Relaxed structures: Zn3Al2Zr3N8

One point defect at a time was put into Zn3Al2Zr3N8: Al-on-Zr antisite (site 1 of 2); Zr vacancy (site 2 of 2); Zn interstitial. The perfect cell has 32 atoms. Its lattice was held, and the atoms relaxed.

A neutral Al-on-Zr antisite (site 1 of 2) in Zn3Al2Zr3N8 (Cm), 32-atom cell, relaxed in r2SCAN:
32
Lattice="0 -6.8524 0 5.6826 3.4262 5.2745 -5.6895 3.4262 5.2817" pbc="T T T"
Al -2 -3.426 2.648
Zn 1.01 -1.681 2.644
Zn 1.01 1.681 2.644
Al -1.98 0 2.65
N -1.094 -1.707 3.122
N -1.094 1.707 3.122
N 1.962 0 3.214
N 1.837 -3.426 3.442
Zr -0.929 -1.739 5.237
Al -3.788 0 5.217
Zn 1.85 0 5.212
Zr -0.929 1.739 5.237
Zn -3.811 -3.426 5.251
Al 1.851 3.426 5.337
Zr 4.776 -1.677 5.433
Zr 4.776 1.677 5.433
N 0.994 -1.815 5.864
N -4.612 -1.584 5.864
N -1.946 0 5.907
N -4.612 1.584 5.864
N 0.994 1.815 5.864
N 3.776 0 6.04
N -1.829 3.426 6.032
N 3.696 3.426 5.969
Zn 1.046 1.73 7.929
Zn 1.046 5.122 7.929
Zr -1.97 0 8.034
Al -1.945 3.426 7.971
N 1.93 0 8.524
N -1.054 1.811 8.602
N 1.979 3.426 8.616
N -1.054 5.041 8.602

A neutral Al-on-Zr antisite (site 1 of 2) in Zn3Al2Zr3N8 (Cm), 32-atom cell, relaxed in PBEsol:
32
Lattice="0 -6.8362 0 5.6571 3.4181 5.2504 -5.6601 3.4181 5.2535" pbc="T T T"
Al -1.992 -3.418 2.64
Zn 1.006 -1.679 2.633
Al -1.966 0 2.638
Zn 1.006 1.679 2.633
N -1.082 -1.704 3.104
N -1.082 1.704 3.104
N 1.938 0 3.2
N 1.822 -3.418 3.416
Zn -3.791 -3.418 5.227
Zr -0.92 -1.732 5.21
Al -3.767 0 5.19
Zn 1.84 0 5.188
Zr -0.92 1.732 5.21
Al 1.844 3.418 5.314
Zr 4.758 -1.675 5.409
Zr 4.758 1.675 5.409
N 0.996 -1.8 5.841
N -4.58 -1.59 5.839
N -4.58 1.59 5.839
N 0.996 1.8 5.841
N -1.924 0 5.879
N 3.691 3.418 5.93
N 3.757 0 6.001
N -1.817 3.418 5.993
Zn 1.033 1.723 7.891
Al -1.935 3.418 7.935
Zn 1.033 5.113 7.891
Zr -1.953 0 7.996
N 1.906 0 8.484
N -1.041 1.803 8.561
N 1.956 3.418 8.561
N -1.041 5.034 8.561

A neutral Al-on-Zr antisite (site 1 of 2) in Zn3Al2Zr3N8 (Cm), 32-atom cell, relaxed in r2SCAN+rVV10:
32
Lattice="0 -6.8457 0 5.6639 3.4228 5.2578 -5.6688 3.4228 5.2629" pbc="T T T"
Al -1.997 -3.423 2.638
Zn 1.009 -1.68 2.637
Al -1.972 0 2.638
Zn 1.009 1.68 2.637
N -1.09 -1.705 3.102
N -1.09 1.705 3.102
N 1.952 0 3.204
N 1.825 -3.423 3.429
Zn -3.797 -3.423 5.239
Zr -0.925 -1.737 5.217
Al -3.771 0 5.198
Zn 1.841 0 5.199
Zr -0.925 1.737 5.217
Al 1.844 3.423 5.321
Zr 4.763 -1.675 5.421
Zr 4.763 1.675 5.421
N 0.994 -1.811 5.846
N -4.587 -1.584 5.845
N -4.587 1.584 5.845
N 0.994 1.811 5.846
N -1.935 0 5.887
N 3.685 3.423 5.943
N 3.759 0 6.017
N -1.823 3.423 6.01
Zn 1.037 1.729 7.906
Al -1.936 3.423 7.946
Zn 1.037 5.117 7.906
Zr -1.959 0 8.01
N 1.917 0 8.498
N -1.045 1.811 8.572
N 1.97 3.423 8.584
N -1.045 5.035 8.572

A neutral Zr vacancy (site 2 of 2) in Zn3Al2Zr3N8 (Cm), 32-atom cell, spin-polarized, relaxed in r2SCAN:
31
Lattice="0 -6.8524 0 5.6826 3.4262 5.2745 -5.6895 3.4262 5.2817" pbc="T T T"
Al -1.973 -3.468 2.599
Zn 1 -5.116 2.668
N -1.009 -1.865 2.674
Zn 1.011 -1.735 2.697
Zr -1.913 -0.054 2.908
N -1.02 1.86 3.25
N 1.885 -0.017 3.251
N 1.943 -3.429 3.378
Zn -3.791 -3.319 5.252
Zr 4.77 -1.721 5.276
Al -3.8 0.033 5.272
Zn 1.746 0.01 5.308
Zr -0.936 1.902 5.346
Al 1.924 3.404 5.26
Zr 4.757 1.65 5.596
N -1.96 0.157 5.711
N -4.584 1.678 5.823
N 1.062 1.836 5.849
N 1.237 -1.794 5.946
N -4.664 -1.533 5.9
N 3.721 -0.128 5.946
N 3.715 3.46 5.971
N -2.047 3.452 6.192
Zr -1.906 -0.116 7.811
Zn 1.005 1.682 7.901
Zn 0.935 5.115 7.996
Al -1.968 3.435 8.071
N -1.067 1.732 8.441
N 1.938 -0.009 8.498
N 1.809 3.372 8.663
N -1.043 4.998 8.664

A neutral Zr vacancy (site 2 of 2) in Zn3Al2Zr3N8 (Cm), 32-atom cell, spin-polarized, relaxed in PBEsol:
31
Lattice="0 -6.8362 0 5.6571 3.4181 5.2504 -5.6601 3.4181 5.2535" pbc="T T T"
Al -1.963 -3.467 2.599
N -1.003 -1.855 2.654
Zn 1.006 -1.721 2.671
Zn 0.98 1.72 2.66
Zr -1.889 -0.046 2.941
N 1.864 -0.013 3.248
N -1.005 1.861 3.261
N 1.925 -3.413 3.362
Zn -3.743 -3.32 5.24
Zr 4.747 -1.725 5.223
Al -3.799 0.032 5.24
Zn 1.753 0.001 5.253
Al 1.924 3.413 5.259
Zr -0.931 1.921 5.361
N -1.949 0.145 5.639
Zr 4.725 1.654 5.584
N -4.566 1.68 5.8
N 1.084 1.821 5.832
N 1.236 -1.769 5.942
N -4.646 -1.543 5.872
N 3.716 -0.138 5.92
N 3.717 3.468 5.973
N -1.995 3.477 6.124
Zr -1.904 -0.14 7.739
Zn 1 1.663 7.863
Al -1.971 3.429 7.993
Zn 0.923 5.103 7.957
N -1.066 1.701 8.353
N 1.912 -0.017 8.464
N 1.787 3.36 8.598
N -1.04 4.991 8.632

A neutral Zr vacancy (site 2 of 2) in Zn3Al2Zr3N8 (Cm), 32-atom cell, spin-polarized, relaxed in r2SCAN+rVV10:
31
Lattice="0 -6.8457 0 5.6639 3.4228 5.2578 -5.6688 3.4228 5.2629" pbc="T T T"
Al -1.97 -3.471 2.592
Zn 0.994 -5.11 2.663
N -1.001 -1.874 2.67
Zn 1.013 -1.739 2.693
Zr -1.895 -0.06 2.935
N 1.872 -0.017 3.239
N -1.013 1.862 3.244
N 1.945 -3.428 3.364
Zn -3.779 -3.307 5.235
Al 1.924 3.402 5.246
Zr 4.751 -1.723 5.252
Al -3.79 0.037 5.251
Zn 1.731 0.006 5.292
Zr -0.932 1.916 5.337
Zr 4.741 1.651 5.589
N -1.941 0.146 5.657
N -4.556 1.685 5.809
N 1.065 1.833 5.827
N 1.219 -1.795 5.922
N -4.649 -1.525 5.882
N 3.702 -0.131 5.923
N 3.707 3.459 5.967
N -2.034 3.477 6.167
Zr -1.892 -0.128 7.767
Zn 1.002 1.679 7.873
Al -1.962 3.434 8.043
Zn 0.931 5.106 7.963
N -1.066 1.725 8.392
N 1.923 -0.013 8.47
N 1.798 3.368 8.628
N -1.037 4.991 8.642

A neutral Zn interstitial in Zn3Al2Zr3N8 (Cm), 32-atom cell, relaxed in r2SCAN (doubtful: the result may have an error that comes from the set-up or the analysis):
33
Lattice="0 -6.8524 0 5.6826 3.4262 5.2745 -5.6895 3.4262 5.2817" pbc="T T T"
Zn 0.859 -0.443 1.577
Zr -1.82 -0.136 2.54
Zn 1.044 -5.06 2.594
Al -1.922 -3.399 2.575
N -1.054 1.79 3.009
N 1.961 -0.008 3.221
N 1.795 -3.453 3.389
N -1.144 -1.918 3.521
Zn 0.896 -1.734 3.537
Zn -3.598 -3.291 4.868
Al -3.715 0.028 5.057
Zr 4.9 1.727 5.137
Zr -0.945 1.786 5.147
Zn 1.956 0.084 5.325
Al 1.811 3.35 5.274
N -4.46 1.662 5.424
Zr 4.91 -1.713 5.467
Zr -0.987 -1.753 5.624
N 1.041 -1.825 5.731
N -4.432 -1.557 5.742
N 3.602 3.387 5.661
N 0.95 1.788 5.794
N -1.944 0.116 5.869
N 3.965 0.095 5.971
N -1.892 3.325 6.085
Zn 0.983 1.724 7.847
Zn 1.152 -1.705 7.854
Zr -2.028 0.148 8.017
Al -1.95 3.4 7.973
N 1.975 0.04 8.223
N -1.086 5.124 8.251
N 1.943 3.399 8.451
N -1.011 1.875 8.648

A neutral Zn interstitial in Zn3Al2Zr3N8 (Cm), 32-atom cell, relaxed in PBEsol (doubtful: the result may have an error that comes from the set-up or the analysis):
33
Lattice="0 -6.8362 0 5.6571 3.4181 5.2504 -5.6601 3.4181 5.2535" pbc="T T T"
Zn 0.855 -0.449 1.567
Zr -1.81 -0.153 2.524
Zn 1.048 -5.047 2.581
Al -1.912 -3.387 2.555
N -1.043 1.772 2.957
N 1.938 -0.003 3.21
N 1.778 -3.438 3.369
N -1.146 -1.913 3.522
Zn 0.881 -1.726 3.537
Zn -3.559 -3.276 4.844
Al -3.691 0.023 5.026
Zr 4.882 1.723 5.093
Zr -0.941 1.781 5.097
Zn 1.948 0.084 5.302
Al 1.801 3.34 5.261
N -4.429 1.667 5.384
Zr 4.891 -1.714 5.464
Zr -0.98 -1.745 5.623
N 3.599 3.371 5.631
N 1.047 -1.808 5.714
N -4.396 -1.568 5.719
N -1.925 0.125 5.846
N 0.94 1.771 5.768
N 3.947 0.102 5.925
N -1.877 3.307 6.054
Zn 1.145 -1.698 7.822
Zn 0.961 1.717 7.809
Al -1.937 3.389 7.944
Zr -2.012 0.162 7.982
N 1.955 0.044 8.182
N -1.077 5.124 8.189
N 1.925 3.39 8.388
N -0.994 1.871 8.625

A neutral Zn interstitial in Zn3Al2Zr3N8 (Cm), 32-atom cell, relaxed in r2SCAN+rVV10 (doubtful: the result may have an error that comes from the set-up or the analysis):
33
Lattice="0 -6.8457 0 5.6639 3.4228 5.2578 -5.6688 3.4228 5.2629" pbc="T T T"
Zn 0.863 -0.444 1.572
Zr -1.815 -0.148 2.528
Zn 1.047 -5.058 2.588
Al -1.917 -3.395 2.562
N -1.051 1.783 2.977
N 1.951 -0.004 3.218
N 1.78 -3.444 3.373
N -1.145 -1.922 3.516
Zn 0.886 -1.727 3.529
Zn -3.578 -3.283 4.849
Al -3.697 0.025 5.04
Zr 4.891 1.725 5.113
Zr -0.943 1.787 5.117
Zn 1.949 0.083 5.318
Al 1.803 3.347 5.257
N -4.432 1.662 5.403
Zr 4.897 -1.712 5.464
Zr -0.983 -1.752 5.621
N 3.594 3.38 5.63
N 1.045 -1.82 5.715
N -4.404 -1.561 5.726
N -1.931 0.12 5.849
N 0.946 1.786 5.774
N 3.952 0.101 5.947
N -1.888 3.316 6.067
Zn 1.148 -1.706 7.831
Zn 0.969 1.722 7.822
Zr -2.02 0.156 7.995
Al -1.943 3.396 7.952
N 1.962 0.04 8.19
N -1.08 5.121 8.211
N 1.932 3.393 8.419
N -1.003 1.879 8.628
